Relaxed structures: LiTaO3

The amount of Hf in LiTaO3 was varied, by putting it in place of one Ta atom in cells of 40 and 20 atoms. In each cell the atoms and the lattice relaxed.

LiTaO3 (R3c), relaxed in LAK (VASP):
{"group": "R3c", "cell": {"a": 5.17, "c": 13.929}, "sites": [["Li", "6a", 0, 0, 0.2172], ["O", "18b", 0.01, 0.38, 0.2652], ["Ta", "6a", 0, 0, 0.499]]}

Hf substituting for Ta in LiTaO3 (R3c), 12.5% Hf, spin-polarized, relaxed in PBE (VASP):
{"group": "R3", "cell": {"a": 10.412, "c": 14.003}, "sites": [["Hf", "3a", 0, 0, 0.9951], ["Li", "3a", 0, 0, 0.2833], ["Li", "3a", 0, 0, 0.7821], ["Li", "9b", 0.166, 0.8323, 0.1138], ["Li", "9b", 0.1661, 0.3337, 0.6141], ["O", "9b", 0.0027, 0.8132, 0.7367], ["O", "9b", 0.0042, 0.6908, 0.238], ["O", "9b", 0.0048, 0.1909, 0.2366], ["O", "9b", 0.005, 0.3141, 0.7352], ["O", "9b", 0.0177, 0.1645, 0.8988], ["O", "9b", 0.0215, 0.8593, 0.4033], ["O", "9b", 0.1714, 0.0257, 0.5694], ["O", "9b", 0.1783, 0.1534, 0.0708], ["Ta", "3a", 0, 0, 0.4998], ["Ta", "9b", 0.1667, 0.3337, 0.3332], ["Ta", "9b", 0.1671, 0.8297, 0.8321]]}

Hf substituting for Ta in LiTaO3 (R3c), 12.5% Hf, spin-polarized, relaxed in LAK (VASP):
{"group": "R3", "cell": {"a": 10.357, "c": 14.02}, "sites": [["Hf", "3a", 0, 0, 0.9936], ["Li", "3a", 0, 0, 0.2847], ["Li", "3a", 0, 0, 0.7824], ["Li", "9b", 0.0011, 0.4991, 0.2819], ["Li", "9b", 0.1668, 0.8329, 0.1159], ["O", "9b", 0.0039, 0.8148, 0.7353], ["O", "9b", 0.0042, 0.6888, 0.237], ["O", "9b", 0.0047, 0.3152, 0.7343], ["O", "9b", 0.0056, 0.1893, 0.2354], ["O", "9b", 0.0158, 0.1644, 0.898], ["O", "9b", 0.0192, 0.8576, 0.4022], ["O", "9b", 0.1719, 0.0246, 0.5684], ["O", "9b", 0.1778, 0.1538, 0.0704], ["Ta", "3a", 0, 0, 0.5015], ["Ta", "9b", 0.0002, 0.5002, 0.0015], ["Ta", "9b", 0.1672, 0.8298, 0.8341]]}

Hf substituting for Ta in LiTaO3 (R3c), 12.5% Hf, spin-polarized, relaxed in BLYP (SIESTA):
{"group": "R3", "cell": {"a": 10.549, "c": 14.116}, "sites": [["Hf", "3a", 0, 0, 0.9955], ["Li", "3a", 0, 0, 0.2815], ["Li", "3a", 0, 0, 0.7798], ["Li", "9b", 0.1655, 0.3334, 0.6117], ["Li", "9b", 0.1661, 0.8323, 0.1119], ["O", "9b", 0.002, 0.8112, 0.7371], ["O", "9b", 0.0036, 0.6922, 0.2384], ["O", "9b", 0.0042, 0.3117, 0.7355], ["O", "9b", 0.0042, 0.1925, 0.2369], ["O", "9b", 0.0201, 0.1655, 0.8993], ["O", "9b", 0.0236, 0.8609, 0.4035], ["O", "9b", 0.1708, 0.0275, 0.5696], ["O", "9b", 0.1781, 0.1514, 0.0717], ["Ta", "3a", 0, 0, 0.5006], ["Ta", "9b", 0.1668, 0.3337, 0.3342], ["Ta", "9b", 0.1671, 0.8294, 0.8329]]}

Hf substituting for Ta in LiTaO3 (R3c), 25% Hf, spin-polarized, relaxed in PBE (VASP):
20
Lattice="-5.2153 0 0 -2.6076 -4.5165 0 0 3.011 9.4084" pbc="T T T"
O -3.238 -2.968 0.968
O -1.026 -1.32 0.968
O -3.559 -0.228 0.968
Li -5.215 -3.011 1.54
Ta -2.608 -1.506 2.339
O -6.849 -2.858 3.294
O -4.266 -1.673 3.294
O -1.923 0.014 3.294
Li -5.215 0 3.874
Hf -5.215 -3.011 4.624
O -5.874 -1.427 5.744
O -3.65 0.143 5.744
O -0.906 1.284 5.744
Li -2.608 -1.506 6.375
Ta -5.215 0 7.038
O -4.19 -1.316 8.069
O -1.653 -0.229 8.069
O -4.588 1.546 8.069
Li -2.608 1.506 8.707
Ta -2.608 -1.506 9.398

Hf substituting for Ta in LiTaO3 (R3c), 25% Hf, spin-polarized, relaxed in LAK (VASP):
20
Lattice="-5.1879 0 0 -2.594 -4.4929 0 0 2.9953 9.4201" pbc="T T T"
Ta -5.188 0 0.018
O -3.24 -2.952 0.96
O -1.011 -1.33 0.96
O -3.53 -0.211 0.96
Li -5.188 -2.995 1.538
Ta -2.594 -1.498 2.348
O -6.82 -2.853 3.288
O -4.249 -1.653 3.288
O -1.901 0.013 3.288
Li -5.188 0 3.9
Hf -5.188 -2.995 4.611
O -5.836 -1.415 5.74
O -3.639 0.146 5.74
O -0.901 1.269 5.74
Li -2.594 -1.498 6.412
Ta -5.188 0 7.113
O -4.174 -1.334 8.067
O -1.662 -0.211 8.067
O -4.54 1.545 8.067
Li -2.594 1.498 8.715

Hf substituting for Ta in LiTaO3 (R3c), 25% Hf, spin-polarized, relaxed in BLYP (SIESTA):
20
Lattice="-5.2852 0 0 -2.6426 -4.5772 0 0 3.0514 9.4871" pbc="T T T"
Ta -5.285 0 0.005
O -3.262 -3.015 0.985
O -1.043 -1.318 0.985
O -3.622 -0.245 0.985
Li -5.285 -3.051 1.5
Ta -2.643 -1.526 2.365
O -6.94 -2.877 3.327
O -4.307 -1.706 3.327
O -1.967 0.006 3.327
Li -5.285 0 3.84
Hf -5.285 -3.051 4.664
O -5.925 -1.45 5.808
O -3.71 0.171 5.808
O -0.936 1.279 5.808
Li -2.643 -1.526 6.411
Ta -5.285 0 7.125
O -4.241 -1.314 8.148
O -1.66 -0.248 8.148
O -4.67 1.561 8.148
Li -2.643 1.526 8.743
